Relaxed structures: TiAl

A uniaxial stress strained TiAl along [100]. Positive strain is tensile. Indices refer to the conventional cell of the ordered crystal (P4/nmm). On the cubic axes of the simpler crystal in which Al and Ti aren't told apart, [100] is of the type <110>. The atoms and the rest of the lattice relaxed, so that the only stress is the imposed one.

TiAl (P4/nmm), relaxed in rSCAN (VASP):
{"group": "P4/nmm", "origin": 2, "cell": {"a": 2.822, "c": 8.183}, "sites": [["Al", "2c", 0.25, 0.25, 0.1237], ["Ti", "2c", 0.25, 0.25, 0.6286]]}

TiAl (P4/nmm), relaxed in vdW-DF-cx (SIESTA):
{"group": "P4/nmm", "origin": 2, "cell": {"a": 2.821, "c": 8.229}, "sites": [["Al", "2c", 0.25, 0.25, 0.1263], ["Ti", "2c", 0.25, 0.25, 0.6255]]}

TiAl (P4/nmm), -0.5% uniaxial strain along [100], relaxed in r2SCAN (VASP):
{"group": "Pmmn", "origin": 2, "cell": {"a": 2.817, "b": 2.83, "c": 8.169}, "sites": [["Al", "2b", 0.25, 0.75, 0.1227], ["Ti", "2b", 0.25, 0.75, 0.6304]]}

TiAl (P4/nmm), -0.5% uniaxial strain along [100], relaxed in PBEsol (GPAW):
{"group": "Pmmn", "origin": 2, "cell": {"a": 2.795, "b": 2.809, "c": 8.202}, "sites": [["Al", "2b", 0.25, 0.75, 0.1255], ["Ti", "2b", 0.25, 0.75, 0.6266]]}

TiAl (P4/nmm), -0.5% uniaxial strain along [100], relaxed in vdW-DF-cx (SIESTA):
{"group": "Pmmn", "origin": 2, "cell": {"a": 2.807, "b": 2.821, "c": 8.248}, "sites": [["Al", "2b", 0.25, 0.75, 0.1262], ["Ti", "2b", 0.25, 0.75, 0.6255]]}

TiAl (P4/nmm), -1% uniaxial strain along [100], relaxed in r2SCAN (VASP):
{"group": "Pmmn", "origin": 2, "cell": {"a": 2.803, "b": 2.83, "c": 8.194}, "sites": [["Al", "2b", 0.25, 0.75, 0.1228], ["Ti", "2b", 0.25, 0.75, 0.6302]]}

TiAl (P4/nmm), -1% uniaxial strain along [100], relaxed in PBEsol (GPAW):
{"group": "Pmmn", "origin": 2, "cell": {"a": 2.78, "b": 2.809, "c": 8.221}, "sites": [["Al", "2b", 0.25, 0.75, 0.1255], ["Ti", "2b", 0.25, 0.75, 0.6265]]}

TiAl (P4/nmm), -1% uniaxial strain along [100], relaxed in rSCAN (VASP):
{"group": "Pmmn", "origin": 2, "cell": {"a": 2.796, "b": 2.821, "c": 8.223}, "sites": [["Al", "2b", 0.25, 0.75, 0.1237], ["Ti", "2b", 0.25, 0.75, 0.6285]]}

TiAl (P4/nmm), -1% uniaxial strain along [100], relaxed in vdW-DF-cx (SIESTA):
{"group": "Pmmn", "origin": 2, "cell": {"a": 2.793, "b": 2.822, "c": 8.266}, "sites": [["Al", "2b", 0.25, 0.75, 0.1262], ["Ti", "2b", 0.25, 0.75, 0.6255]]}

TiAl (P4/nmm), -1.5% uniaxial strain along [100], relaxed in r2SCAN (VASP):
{"group": "Pmmn", "origin": 2, "cell": {"a": 2.789, "b": 2.829, "c": 8.217}, "sites": [["Al", "2b", 0.25, 0.75, 0.1229], ["Ti", "2b", 0.25, 0.75, 0.63]]}

TiAl (P4/nmm), -1.5% uniaxial strain along [100], relaxed in PBEsol (GPAW):
{"group": "Pmmn", "origin": 2, "cell": {"a": 2.766, "b": 2.81, "c": 8.24}, "sites": [["Al", "2b", 0.25, 0.75, 0.1255], ["Ti", "2b", 0.25, 0.75, 0.6265]]}

TiAl (P4/nmm), -1.5% uniaxial strain along [100], relaxed in rSCAN (VASP):
{"group": "Pmmn", "origin": 2, "cell": {"a": 2.782, "b": 2.822, "c": 8.24}, "sites": [["Al", "2b", 0.25, 0.75, 0.1237], ["Ti", "2b", 0.25, 0.75, 0.6285]]}

TiAl (P4/nmm), -1.5% uniaxial strain along [100], relaxed in vdW-DF-cx (SIESTA):
{"group": "Pmmn", "origin": 2, "cell": {"a": 2.779, "b": 2.822, "c": 8.283}, "sites": [["Al", "2b", 0.25, 0.75, 0.1261], ["Ti", "2b", 0.25, 0.75, 0.6255]]}

TiAl (P4/nmm), -1.5% uniaxial strain along [100], other dimensions held, relaxed in r2SCAN (VASP):
{"group": "Pmmn", "origin": 2, "cell": {"a": 2.789, "b": 2.831, "c": 8.145}, "sites": [["Al", "2b", 0.25, 0.75, 0.1224], ["Ti", "2b", 0.25, 0.75, 0.6305]]}

TiAl (P4/nmm), -1.5% uniaxial strain along [100], other dimensions held, relaxed in PBEsol (GPAW):
{"group": "Pmmn", "origin": 2, "cell": {"a": 2.766, "b": 2.809, "c": 8.184}, "sites": [["Al", "2b", 0.25, 0.75, 0.1252], ["Ti", "2b", 0.25, 0.75, 0.6268]]}

TiAl (P4/nmm), -1.5% uniaxial strain along [100], other dimensions held, relaxed in rSCAN (VASP):
{"group": "Pmmn", "origin": 2, "cell": {"a": 2.782, "b": 2.824, "c": 8.164}, "sites": [["Al", "2b", 0.25, 0.75, 0.1232], ["Ti", "2b", 0.25, 0.75, 0.6293]]}

TiAl (P4/nmm), -1.5% uniaxial strain along [100], other dimensions held, relaxed in vdW-DF-cx (SIESTA):
{"group": "Pmmn", "origin": 2, "cell": {"a": 2.779, "b": 2.821, "c": 8.229}, "sites": [["Al", "2b", 0.25, 0.75, 0.1259], ["Ti", "2b", 0.25, 0.75, 0.6258]]}
